Relaxed structures: Nb2TiVO8

In Nb2TiVO8, every O atom was replaced by S or Se. Each began in the structure of Nb2TiVO8, and the atoms and the lattice relaxed within its symmetry.

Nb2TiVO8 (C2/m), spin-polarized, relaxed in PBEsol (VASP):
{"group": "C2/m", "cell": {"a": 9.392, "b": 5.933, "c": 4.7, "beta": 90.86}, "sites": [["Nb", "4f", 0.25, 0.25, 0.5], ["O", "4i", 0.1473, 0, 0.7027], ["O", "4i", 0.1489, 0.5, 0.7045], ["O", "8j", 0.099, 0.2521, 0.1977], ["Ti", "2b", 0, 0.5, 0], ["V", "2a", 0, 0, 0]]}
